Relaxed structures: Hf2MoN3

In Hf2MoN3, every Hf atom was replaced by Cr, Zr, Nb or W. Each began in the structure of Hf2MoN3, and the atoms and the lattice relaxed within its symmetry.

W2MoN3 (Immm), held on the lattice of Hf2MoN3, relaxed in PBE (VASP):
{"group": "Immm", "cell": {"a": 3.15, "b": 4.478, "c": 9.535}, "sites": [["Mo", "2a", 0, 0, 0], ["N", "2d", 0, 0.5, 0], ["N", "4j", 0, 0.5, 0.3135], ["W", "4i", 0, 0, 0.3592]]}
